Relaxed structures: MoSSe

Biaxial strain was applied to MoSSe in the (0001) plane. Positive strain is tensile. Indices refer to the conventional cell of the ordered crystal (R3m). The atoms and the rest of the lattice relaxed, so that the only stress is the imposed one.

MoSSe (R3m), -2% biaxial strain in the (0001) plane, relaxed in PBE+D3(BJ) (VASP):
{"group": "R3m", "cell": {"a": 3.153, "c": 18.681}, "sites": [["Mo", "3a", 0, 0, 0.0031], ["S", "3a", 0, 0, 0.4193], ["Se", "3a", 0, 0, 0.2436]]}

MoSSe (R3m), -1% biaxial strain in the (0001) plane, relaxed in PBE+D3(BJ) (VASP):
{"group": "R3m", "cell": {"a": 3.185, "c": 18.57}, "sites": [["Mo", "3a", 0, 0, 0.0031], ["S", "3a", 0, 0, 0.4192], ["Se", "3a", 0, 0, 0.2437]]}

MoSSe (R3m), +1% biaxial strain in the (0001) plane, relaxed in PBE+D3(BJ) (VASP):
{"group": "R3m", "cell": {"a": 3.249, "c": 18.357}, "sites": [["Mo", "3a", 0, 0, 0.0031], ["S", "3a", 0, 0, 0.419], ["Se", "3a", 0, 0, 0.2439]]}

MoSSe (R3m), +2% biaxial strain in the (0001) plane, relaxed in PBE+D3(BJ) (VASP):
{"group": "R3m", "cell": {"a": 3.281, "c": 18.251}, "sites": [["Mo", "3a", 0, 0, 0.0031], ["S", "3a", 0, 0, 0.4189], ["Se", "3a", 0, 0, 0.244]]}

MoSSe (R3m), +2% biaxial strain in the (0001) plane, other dimensions held, relaxed in PBE+D3(BJ) (VASP):
{"group": "R3m", "cell": {"a": 3.281, "c": 18.462}, "sites": [["Mo", "3a", 0, 0, 0.0031], ["S", "3a", 0, 0, 0.418], ["Se", "3a", 0, 0, 0.2449]]}
